YScInN3 (Amm2)

YScInN3 was built from YSc2N3 (Cmc21; itself made from YAl2N3 by substitution) by replacing 50% of the Sc by In in an ordered pattern.

PBE: plane-wave DFT, gave the structure
B3LYP: hybrid DFT, at the PBE geometry
PET-MAD-S 1.6: machine-learned potential, relaxed for itself

Computing times, on virtual CPUs of a shared Intel Xeon (Granite Rapids) server
Method | k-points | One run
PBE | 4×4×5 | 92 s on 1 CPU
r2SCAN | 4×4×5 | 51 s on 1 CPU
B3LYP | 3×3×3 | 6.5 min on 1 CPU
PET-MAD-S 1.6 | n/a | under 1 s on 1 CPU
One run is the wall time to compute the 12-atom cell from scratch, at fixed geometry with those k-points, plus any analysis of its bands, orbitals and charges, which differs between methods.

The B3LYP k-mesh misses a band edge, which was reached by a step of 0.67 eV along the PBE bands.

The crystal is orthorhombic (Amm2). Its primitive cell in fractional coordinates:
a, b, c = 6.652, 6.652, 4.805 Å; α, β, γ = 90°, 90°, 59.92°
N 0.0186 0.333 0.4313
N 0.667 0.9814 0.4313
N 0.993 0.6678 0.9313
N 0.3322 0.007 0.9313
N 0.3168 0.6832 0.4313
N 0.67 0.33 0.9313
In 0.0048 0.3349 0.9313
In 0.6651 0.9952 0.9313
Sc 0.9943 0.6655 0.4313
Sc 0.3345 0.0057 0.4313
Y 0.3256 0.6744 0.9313
Y 0.678 0.322 0.4313

At 0 K, PET-MAD-S 1.6 finds no imaginary vibration in a supercell of 24 atoms. Its PBE energy of mixing from YSc2N3 and YIn2N3 in the Cmcm structure is +25 meV/atom.

Property | Method and value
Band gap (eV) | PBE gives 1.05, B3LYP gives 2.34
Formation energy (eV/atom) | PBE gives −1.019, PET-MAD-S 1.6 gives −1.324
Volume per atom (Å³) | PBE gives 15.33, PET-MAD-S 1.6 gives 15.07
Bulk modulus (GPa) | PET-MAD-S 1.6 gives 144
Harmonic-mean electron mass (m_e) | PBE gives 0.311

In PBE the valence edge is mainly N p.